Computed properties of W2Rh2CuAl3 (P4mm)

W2Rh2CuAl3 was modelled from W2Ag2CuAl3 (P4mm; itself made from W2CuAl5 by substitution) by replacing Ag by Rh.

Our DFT code relaxed the cell in r2SCAN, with our DFT code's soft PAW datasets, plane waves to 500 eV, Gaussian smearing of 0.1 eV. A copy was also relaxed with the hybrid HSE06 (our DFT code).

Computing times, on virtual CPUs of a shared AMD EPYC server
Method | k-points | One run
r2SCAN (our DFT code) | 11×11×5 | 87 s on 1 CPU
rMS-RPBEl (VASP) | 11×11×5 | not given
LAK (VASP) | 11×11×5 | not given
HSE06 (our DFT code) | 9×9×4 | 64 s on 6 CPUs
HSE12s+SOC (our DFT code) | 9×9×4 | 2.9 min on 16 CPUs
One run is the wall time to compute the 8-atom cell from scratch, at fixed geometry with those k-points, plus any analysis of its bands, orbitals and charges, which differs between methods.

The resistivity is only the part that phonons cause in a perfect, ordered crystal, by the Boltzmann equation with harmonic phonons and no thermal expansion. In tests, half of 74 compounds measured 1.1 to 2 times r2SCAN's value, or 1.2 to 2.1 times PBEsol's, in part from their defects. A quarter measured more, carbides often several times as much, and a few about a third less than was computed. Spin-orbit coupling is left out, and can matter with W: in tests with Ta, W, Re, Ir and Pt, leaving it out put the resistivity 4 to 36% low. The mean over directions is the inverse of the mean conductivity, and is near a polycrystal's value. HSE06 tends to make a metal's bands too wide and its moments too large, so a GGA is often nearer to measurement.

Property | r2SCAN | HSE06
Formation energy (eV/atom) | −0.124 | −0.141
Volume per atom (Å³) | 14.34 | 14.31
Resistivity from phonons at 300 K (mean over directions), in μΩ cm | 50.9 | n/a

It has no band gap in r2SCAN, and the states at the Fermi level are mainly W d and Rh d. It has none in HSE06 or HSE12s+SOC either.

At 0 K, r2SCAN finds no imaginary vibration in a supercell of 256 atoms, though the machine-learned potential PET-MAD-S 1.6 finds a vibration that is very soft or unstable.

The crystal is tetragonal (P4mm). Its primitive cell in JSON:
{"lattice_angstrom": [[3.7861, 0.0, 0.0], [0.0, 3.7861, 0.0], [0.0, 0.0, 8.0035]], "species": ["Al", "Al", "Al", "Cu", "Rh", "Rh", "W", "W"], "fractional": [[0.0, 0.5, 0.2603], [0.5, 0.0, 0.2603], [0.5, 0.5, 0.9753], [0.0, 0.0, 0.5007], [0.5, 0.0, 0.7447], [0.0, 0.5, 0.7447], [0.0, 0.0, 0.9965], [0.5, 0.5, 0.5174]]}